Crystal record: Ag2SnSb (R-3m)

Ag2SnSb was modelled from Au2SnSb (R-3m) by replacing Au by Ag.

Method
The geometry is from PBEsol (our DFT code, 420 eV cutoff) under symmetry constraints. Values from r2SCAN (our DFT code) follow a separate relaxation.

Computing times, on virtual CPUs of a shared AMD EPYC server
Method | k-points | One run
PBEsol (our DFT code) | 10×10×10 | 34 s on 1 CPU
r2SCAN (our DFT code) | 10×10×10 | 24 s on 1 CPU
One run is the wall time to compute the 4-atom cell from scratch, at fixed geometry with those k-points, plus any analysis of its bands, orbitals and charges, which differs between methods.

The cell's proportions changed by 42% as it relaxed. A machine-learned potential finds that this structure, once disturbed, distorts and gains at least 31 meV per atom. PBEsol: This metal's shear constants change too much with the k-mesh or smearing to give. The plasma energy is the unscreened one, from the bands' slopes on the Fermi surface, which was sampled on a fine grid of its own, and not on the k-mesh. It is not the plasmon's energy, which is shifted by transitions between bands. Among metals that have been measured, Drude fits to optical data mostly come within 10% of such values for simple and noble metals. They are up to about 40% lower for transition metals and their compounds, and lower still for strongly correlated ones. The mean over directions is a root mean square. The product ρλ of resistivity and mean free path follows from the Fermi surface alone, which was sampled on a fine grid of its own, and not on the k-mesh. It assumes one mean free path λ for all electrons, and gives neither ρ nor λ by itself. The smaller it is, the less resistivity a thin film's or wire's surfaces add. As a guide to real films it is rough: among metals that have been measured, fits to resistivity against thickness match it for some, and are larger for most, at times tenfold. The mean over directions is a harmonic one.

Structure
The crystal is trigonal (R-3m). Its primitive cell in extended XYZ format, in Å:
4
Lattice="-4.4949 0 0 2.2474 -3.8927 0 2.2474 1.2976 5.1078" pbc="T T T"
Sn 0 0 0
Sb 2.247 -1.298 2.554
Ag 0 0 3.805
Ag 0 -2.595 1.303

Properties
Property | PBEsol | r2SCAN
Formation energy (eV/atom) | 0.129 | 0.207
Volume per atom (Å³) | 22.34 | 23.46
Drude plasma energy (mean over directions), in eV | 7.37 | 7.57
Resistivity times mean free path, ρλ (mean over directions), in 10⁻¹⁶ Ω m² | 10.18 | 10.09

It has no band gap in PBEsol. BEEF-vdW in the program VASP has no result, as it relaxes the crystal to another structure. The hybrid HSE06 in our DFT code has no result, as it relaxes the crystal to another structure.

Stability
In PBEsol it is unstable against its elements.